Crystal record: CdGeAs4C2 (P-6m2)

CdGeAs4C2 was modelled from CdGeAs4N2 (P-6m2; itself made from V2GaN by substitution) by replacing N by C.

How was it computed?
PBEsol: plane-wave DFT (VASP), gave the structure
MACE-MPA-0: machine-learned potential, relaxed for itself

Computing times, on virtual CPUs of a shared server
Method | k-points | One run
PBEsol (VASP) | 14×14×2 | 3.9 min on 1 CPU
MACE-MPA-0 | n/a | under 1 s on 1 CPU
One run is the wall time to compute the 8-atom cell from scratch, at fixed geometry with those k-points, plus any analysis of its bands, orbitals and charges, which differs between methods.

A machine-learned potential finds that this structure, once disturbed, distorts and gains at least 311 meV per atom. The density of states is a broadened average over interpolated bands, and can be 20% or more from the value at the Fermi level itself. The formation energy's elemental references include diamond-cubic C.

Where are the atoms?
The crystal is hexagonal (P-6m2). Its primitive cell in extended XYZ format, in Å:
8
Lattice="3.0318 0 0 -1.5159 2.6257 0 0 0 16.5246" pbc="T T T"
C 0 0 3.568
C 0 0 12.957
Ge 1.516 0.875 0
As 1.516 0.875 5.751
As 0 1.75 2.689
As 0 1.75 13.835
As 1.516 0.875 10.774
Cd 0 1.75 8.262

What is known of its stability?
At 0 K, MACE-MPA-0 finds it unstable, with imaginary vibration at the zone centre (down to 134i cm⁻¹). In PBEsol it is unstable against its elements.

What does the calculation predict?
Method | Formation energy (eV/atom) | Volume per atom (Å³) | Density of states at E_F (states/eV per atom)
PBEsol | 0.823 | 16.44 | 0.38
MACE-MPA-0 | 0.816 | 17.28 | n/a

It has no band gap in PBEsol.